Crystal record: TaWCu2 (P4mm)

This crystal was derived from TiWCu2 (P4mm; itself made from TiCu by substitution) by replacing Ti by Ta.

We optimised the atoms and lattice with plane-wave PBEsol in VASP, keeping the symmetry. For comparison we relaxed it with the machine-learned potential MACE-MPA-0.

Computing times, on virtual CPUs of a shared server
Method | k-points | One run
PBEsol (VASP) | 12×12×7 | 88 s on 1 CPU
SCAN (VASP) | 12×12×7 | 6.6 min on 2 CPUs
MACE-MPA-0 | n/a | under 1 s on 1 CPU
One run is the wall time to compute the 4-atom cell from scratch, at fixed geometry with those k-points, plus any analysis of its bands, orbitals and charges, which differs between methods.

The density of states is a broadened average over interpolated bands, and can be 20% or more from the value at the Fermi level itself. The Fermi velocity is from interpolated bands, which at times puts it 10 to 20% too low.

The crystal is tetragonal (P4mm). Its primitive cell in JSON:
{"lattice_angstrom": [[3.2233, 0.0, 0.0], [0.0, 3.2233, 0.0], [0.0, 0.0, 5.5283]], "species": ["Ta", "Cu", "Cu", "W"], "fractional": [[0.0, 0.0, 0.3741], [0.0, 0.0, 0.8919], [0.5, 0.5, 0.1031], [0.5, 0.5, 0.631]]}

Property | Method and value
Formation energy (eV/atom) | PBEsol gives 0.260, MACE-MPA-0 gives 0.222
Volume per atom (Å³) | PBEsol gives 14.36, MACE-MPA-0 gives 14.74
Density of states at E_F (states/eV per atom) | PBEsol gives 0.75
Mean Fermi velocity (10⁵ m/s) | PBEsol gives 3.7

It has no band gap in PBEsol, and the states at the Fermi level are mainly W d and Ta d. The force field EAM has no result, as it relaxes the crystal to another structure.

At 0 K, MACE-MPA-0 finds almost no stiffness against one strain. In PBEsol it is unstable against its elements.